Cu2TeS (Cmc21)

This crystal was modelled from Ag2TeS (Cmc21) by replacing Ag by Cu.

Method
The geometry is from PBEsol (our DFT code, 420 eV cutoff) under symmetry constraints. Single-point runs followed with the hybrid HSE06 (our DFT code). Values from the machine-learned potential MACE-MPA-0 and r2SCAN (GPAW) follow a separate relaxation.

Computing times, on virtual CPUs of a shared AMD EPYC server
Method | k-points | One run
PBEsol (our DFT code) | 8×8×4 | 76 s on 1 CPU
r2SCAN (GPAW) | 8×8×4 | not given
HSE06 (our DFT code) | 7×7×3 | 1.7 min on 4 CPUs
HSEsol (our DFT code) | 7×7×3 | 1.7 min on 4 CPUs
MACE-MPA-0 | n/a | under 1 s on 1 CPU
One run is the wall time to compute the 8-atom cell from scratch, at fixed geometry with those k-points, plus any analysis of its bands, orbitals and charges, which differs between methods.

The formation energy's elemental references include the S8 molecule. HSE06 tends to make a metal's bands too wide and its moments too large, so a GGA is often nearer to measurement. The density of states is a broadened average over interpolated bands, and can be 20% or more from the value at the Fermi level itself.

Structure
data_Cu2TeS
_symmetry_space_group_name_H-M 'Cmc21'
_symmetry_Int_Tables_number 36
_cell_length_a 4.001
_cell_length_b 9.926
_cell_length_c 7.932
_cell_angle_alpha 90
_cell_angle_beta 90
_cell_angle_gamma 90
loop_
_atom_site_label
_atom_site_fract_x
_atom_site_fract_y
_atom_site_fract_z
S1 0 0.3018 0.1571
Cu1 0 0.1088 0.01
Cu2 0 0.6994 0.1756
Te1 0 0.5217 0.4135

Properties
Formation energy (eV/atom): PBEsol gives −0.026, MACE-MPA-0 gives −0.075, r2SCAN gives −0.079
Volume per atom (Å³): PBEsol gives 19.69, MACE-MPA-0 gives 21.87, r2SCAN gives 20.68
Bulk modulus (GPa): PBEsol gives 59, MACE-MPA-0 gives 28
Density of states at E_F (states/eV per atom): PBEsol gives 0.25, HSE06 gives 0.10, r2SCAN gives 0.21
Shear modulus (GPa): PBEsol gives 15, MACE-MPA-0 gives 12
Debye temperature from elasticity (K): PBEsol gives 195, MACE-MPA-0 gives 177
Highest phonon at Γ (cm⁻¹): PBEsol gives 304, MACE-MPA-0 gives 281

It has no band gap in PBEsol, and the states at the Fermi level are mainly Te p and Cu d. It has none in HSE06 or HSEsol either.

Stability
At 0 K, PBEsol finds no imaginary vibration at the zone centre.